Relaxed structures: Ag12In3Au

In Ag12In3Au, every Au atom was replaced by Sn or Bi. Each began in the structure of Ag12In3Au, and the atoms and the lattice relaxed within its symmetry.

Ag12In3Sn (Im-3m), relaxed in PBEsol (VASP):
{"group": "Im-3m", "cell": {"a": 8.296}, "sites": [["Ag", "24h", 0, 0.2506, 0.2506], ["In", "6b", 0, 0, 0.5], ["Sn", "2a", 0, 0, 0]]}

Ag12In3Bi (Im-3m), relaxed in PBEsol (VASP):
{"group": "Im-3m", "cell": {"a": 8.355}, "sites": [["Ag", "24h", 0, 0.254, 0.254], ["Bi", "2a", 0, 0, 0], ["In", "6b", 0, 0, 0.5]]}
